Relaxed structures: TiCo2Al

The amount of Cu in TiCo2Al was varied, by putting it in place of one Ti atom in cells of 32 and 16 atoms. In each cell the atoms and the lattice relaxed.

TiCo2Al (Fm-3m), spin-polarized, relaxed in AM05 (Quantum ESPRESSO):
{"group": "Fm-3m", "cell": {"a": 5.747}, "sites": [["Al", "4b", 0, 0, 0.5], ["Co", "8c", 0.25, 0.25, 0.25], ["Ti", "4a", 0, 0, 0]]}

Cu substituting for Ti in TiCo2Al (Fm-3m), 12.5% Cu, spin-polarized, relaxed in r2SCAN (our DFT code):
{"group": "Fm-3m", "cell": {"a": 11.58}, "sites": [["Al", "8c", 0.25, 0.25, 0.25], ["Al", "24e", 0, 0, 0.2499], ["Co", "32f", 0.1235, 0.1235, 0.1235], ["Co", "32f", 0.1244, 0.1244, 0.3756], ["Cu", "4a", 0, 0, 0], ["Ti", "4b", 0, 0, 0.5], ["Ti", "24d", 0, 0.25, 0.25]]}

Cu substituting for Ti in TiCo2Al (Fm-3m), 12.5% Cu, spin-polarized, relaxed in PBEsol (our DFT code):
{"group": "Fm-3m", "cell": {"a": 11.468}, "sites": [["Al", "8c", 0.25, 0.25, 0.25], ["Al", "24e", 0, 0, 0.2464], ["Co", "32f", 0.1241, 0.1241, 0.3759], ["Co", "32f", 0.1258, 0.1258, 0.1258], ["Cu", "4a", 0, 0, 0], ["Ti", "4b", 0, 0, 0.5], ["Ti", "24d", 0, 0.25, 0.25]]}

Cu substituting for Ti in TiCo2Al (Fm-3m), 25% Cu, spin-polarized, relaxed in r2SCAN (our DFT code) (doubtful):
{"group": "Pm-3m", "cell": {"a": 5.767}, "sites": [["Al", "1b", 0.5, 0.5, 0.5], ["Al", "3d", 0, 0, 0.5], ["Co", "8g", 0.2464, 0.2464, 0.2464], ["Cu", "1a", 0, 0, 0], ["Ti", "3c", 0, 0.5, 0.5]]}

Cu substituting for Ti in TiCo2Al (Fm-3m), 25% Cu, spin-polarized, relaxed in PBEsol (our DFT code):
{"group": "Pm-3m", "cell": {"a": 5.71}, "sites": [["Al", "1b", 0.5, 0.5, 0.5], ["Al", "3d", 0, 0, 0.5], ["Co", "8g", 0.2481, 0.2481, 0.2481], ["Cu", "1a", 0, 0, 0], ["Ti", "3c", 0, 0.5, 0.5]]}

Cu substituting for Ti in TiCo2Al (Fm-3m), 25% Cu, spin-polarized, relaxed in AM05 (Quantum ESPRESSO):
{"group": "Pm-3m", "cell": {"a": 5.699}, "sites": [["Al", "1b", 0.5, 0.5, 0.5], ["Al", "3d", 0, 0, 0.5], ["Co", "8g", 0.2481, 0.2481, 0.2481], ["Cu", "1a", 0, 0, 0], ["Ti", "3c", 0, 0.5, 0.5]]}
